Crystal record: NaAuRe2O8 (I-4)

This crystal was derived from AgAuRe2O8 (I-4; itself made from AgReO4 by substitution) by replacing Ag by Cu, then replacing Cu by Na.

How was it computed?
The geometry is from PBEsol (420 eV cutoff) under symmetry constraints. Single-point runs followed with the hybrid HSE06. Values from the machine-learned potential SevenNet-l3i5 follow a separate relaxation.

Computing times, on virtual CPUs of a shared Intel Xeon (Granite Rapids) server
Method | k-points | One run
PBEsol | 6×6×6 | 2.1 min on 1 CPU
HSE06 | 3×3×3 | 2.3 min on 4 CPUs
SevenNet-l3i5 | n/a | 1.2 s on 1 CPU
One run is the wall time to compute the 12-atom cell from scratch, at fixed geometry with those k-points, plus any analysis of its bands, orbitals and charges, which differs between methods.

A machine-learned potential finds that this structure, once disturbed, distorts and gains at least 39 meV per atom. The HSE06 k-mesh misses a band edge, which was reached by a step of 0.17 eV along the PBEsol bands. Spin-orbit coupling is left out of the properties listed below, though the crystal holds Re.

Where are the atoms?
The crystal is tetragonal (I-4). Its primitive cell in POSCAR format:
NaAuRe2O8
1.0
-2.6989 2.6989 5.6383
2.6989 -2.6989 5.6383
2.6989 2.6989 -5.6383
O Na Re Au
8 1 2 1
Direct
0.6806 0.7806 0.6367
0.7963 0.9335 0.4056
0.5279 0.3907 0.5944
0.1439 0.0438 0.3633
0.6093 0.2037 0.1372
0.2194 0.8561 0.9
0.9562 0.3194 0.1
0.0665 0.4721 0.8628
0.5 0.5 0
0 0 0
0.75 0.25 0.5
0.25 0.75 0.5

What does the calculation predict?
Property | Method and value
Band gap (eV) | PBEsol gives 1.24, HSE06 gives 2.58
Formation energy (eV/atom) | PBEsol gives −1.417, SevenNet-l3i5 gives −1.398
Volume per atom (Å³) | PBEsol gives 13.69, SevenNet-l3i5 gives 14.95
Harmonic-mean electron mass (m_e) | PBEsol gives 0.710

In PBEsol the gap is direct; the valence edge is mainly Au d and O p; the conduction edge is mainly Au s and Re d.

What is known of its stability?
At 0 K, PBEsol finds almost no stiffness against one strain.